Relaxed structures: NiCu3Al2

In NiCu3Al2, every Al atom was replaced by Mg, Ga or Ag. Each began in the structure of NiCu3Al2, and the atoms and the lattice relaxed within its symmetry.

NiCu3Al2 (P-3m1), relaxed in PBEsol (our DFT code):
{"group": "P-3m1", "cell": {"a": 2.652, "c": 12.168}, "sites": [["Al", "2d", "1/3", "2/3", 0.6713], ["Cu", "1b", 0, 0, 0.5], ["Cu", "2d", "1/3", "2/3", 0.1606], ["Ni", "1a", 0, 0, 0]]}

NiCu3Al2 (P-3m1), relaxed in OFR2 (VASP):
{"group": "P-3m1", "cell": {"a": 2.648, "c": 12.163}, "sites": [["Al", "2d", "1/3", "2/3", 0.6712], ["Cu", "1b", 0, 0, 0.5], ["Cu", "2d", "1/3", "2/3", 0.1608], ["Ni", "1a", 0, 0, 0]]}

NiCu3Al2 (P-3m1), relaxed in HSE06 (our DFT code):
{"group": "P-3m1", "cell": {"a": 2.681, "c": 12.317}, "sites": [["Al", "2d", "1/3", "2/3", 0.6717], ["Cu", "1b", 0, 0, 0.5], ["Cu", "2d", "1/3", "2/3", 0.1601], ["Ni", "1a", 0, 0, 0]]}

NiCu3Al2 (P-3m1), relaxed in vdW-DF-cx (SIESTA):
{"group": "P-3m1", "cell": {"a": 2.653, "c": 12.251}, "sites": [["Al", "2d", "1/3", "2/3", 0.6714], ["Cu", "1b", 0, 0, 0.5], ["Cu", "2d", "1/3", "2/3", 0.1597], ["Ni", "1a", 0, 0, 0]]}

NiCu3Mg2 (P-3m1), relaxed in PBEsol (our DFT code):
{"group": "P-3m1", "cell": {"a": 2.724, "c": 12.62}, "sites": [["Cu", "1b", 0, 0, 0.5], ["Cu", "2d", "1/3", "2/3", 0.1508], ["Mg", "2d", "1/3", "2/3", 0.6754], ["Ni", "1a", 0, 0, 0]]}

NiCu3Mg2 (P-3m1), relaxed in OFR2 (VASP):
{"group": "P-3m1", "cell": {"a": 2.725, "c": 12.588}, "sites": [["Cu", "1b", 0, 0, 0.5], ["Cu", "2d", "1/3", "2/3", 0.1512], ["Mg", "2d", "1/3", "2/3", 0.6752], ["Ni", "1a", 0, 0, 0]]}

NiCu3Mg2 (P-3m1), relaxed in HSE06 (our DFT code):
{"group": "P-3m1", "cell": {"a": 2.783, "c": 12.713}, "sites": [["Cu", "1b", 0, 0, 0.5], ["Cu", "2d", "1/3", "2/3", 0.1499], ["Mg", "2d", "1/3", "2/3", 0.6762], ["Ni", "1a", 0, 0, 0]]}

NiCu3Ga2 (P-3m1), relaxed in PBEsol (our DFT code):
{"group": "P-3m1", "cell": {"a": 2.659, "c": 12.196}, "sites": [["Cu", "1b", 0, 0, 0.5], ["Cu", "2d", "1/3", "2/3", 0.1592], ["Ga", "2d", "1/3", "2/3", 0.6714], ["Ni", "1a", 0, 0, 0]]}

NiCu3Ga2 (P-3m1), relaxed in OFR2 (VASP):
{"group": "P-3m1", "cell": {"a": 2.656, "c": 12.175}, "sites": [["Cu", "1b", 0, 0, 0.5], ["Cu", "2d", "1/3", "2/3", 0.1595], ["Ga", "2d", "1/3", "2/3", 0.6712], ["Ni", "1a", 0, 0, 0]]}

NiCu3Ga2 (P-3m1), relaxed in HSE06 (our DFT code):
{"group": "P-3m1", "cell": {"a": 2.699, "c": 12.37}, "sites": [["Cu", "1b", 0, 0, 0.5], ["Cu", "2d", "1/3", "2/3", 0.158], ["Ga", "2d", "1/3", "2/3", 0.6718], ["Ni", "1a", 0, 0, 0]]}

NiCu3Ag2 (P-3m1), relaxed in PBEsol (our DFT code):
{"group": "P-3m1", "cell": {"a": 2.674, "c": 12.688}, "sites": [["Ag", "2d", "1/3", "2/3", 0.6742], ["Cu", "1b", 0, 0, 0.5], ["Cu", "2d", "1/3", "2/3", 0.1509], ["Ni", "1a", 0, 0, 0]]}

NiCu3Ag2 (P-3m1), relaxed in OFR2 (VASP):
{"group": "P-3m1", "cell": {"a": 2.674, "c": 12.707}, "sites": [["Ag", "2d", "1/3", "2/3", 0.6744], ["Cu", "1b", 0, 0, 0.5], ["Cu", "2d", "1/3", "2/3", 0.1506], ["Ni", "1a", 0, 0, 0]]}

NiCu3Ag2 (P-3m1), relaxed in HSE06 (our DFT code):
{"group": "P-3m1", "cell": {"a": 2.718, "c": 12.936}, "sites": [["Ag", "2d", "1/3", "2/3", 0.6758], ["Cu", "1b", 0, 0, 0.5], ["Cu", "2d", "1/3", "2/3", 0.1489], ["Ni", "1a", 0, 0, 0]]}

NiCu3Ag2 (P-3m1), relaxed in vdW-DF-cx (SIESTA):
{"group": "P-3m1", "cell": {"a": 2.68, "c": 12.73}, "sites": [["Ag", "2d", "1/3", "2/3", 0.674], ["Cu", "1b", 0, 0, 0.5], ["Cu", "2d", "1/3", "2/3", 0.1513], ["Ni", "1a", 0, 0, 0]]}

NiCu3Mg2 (P-3m1), held on the lattice of NiCu3Al2, relaxed in r2SCAN (our DFT code):
{"group": "P-3m1", "cell": {"a": 2.655, "c": 12.212}, "sites": [["Cu", "1b", 0, 0, 0.5], ["Cu", "2d", "1/3", "2/3", 0.1538], ["Mg", "2d", "1/3", "2/3", 0.674], ["Ni", "1a", 0, 0, 0]]}

NiCu3Mg2 (P-3m1), held on the lattice of NiCu3Al2, relaxed in PBEsol (our DFT code):
{"group": "P-3m1", "cell": {"a": 2.652, "c": 12.168}, "sites": [["Cu", "1b", 0, 0, 0.5], ["Cu", "2d", "1/3", "2/3", 0.1538], ["Mg", "2d", "1/3", "2/3", 0.674], ["Ni", "1a", 0, 0, 0]]}

NiCu3Mg2 (P-3m1), held on the lattice of NiCu3Al2, relaxed in OFR2 (VASP):
{"group": "P-3m1", "cell": {"a": 2.648, "c": 12.163}, "sites": [["Cu", "1b", 0, 0, 0.5], ["Cu", "2d", "1/3", "2/3", 0.1542], ["Mg", "2d", "1/3", "2/3", 0.6738], ["Ni", "1a", 0, 0, 0]]}

NiCu3Mg2 (P-3m1), held on the lattice of NiCu3Al2, relaxed in HSE06 (our DFT code):
{"group": "P-3m1", "cell": {"a": 2.681, "c": 12.318}, "sites": [["Cu", "1b", 0, 0, 0.5], ["Cu", "2d", "1/3", "2/3", 0.1532], ["Mg", "2d", "1/3", "2/3", 0.6745], ["Ni", "1a", 0, 0, 0]]}
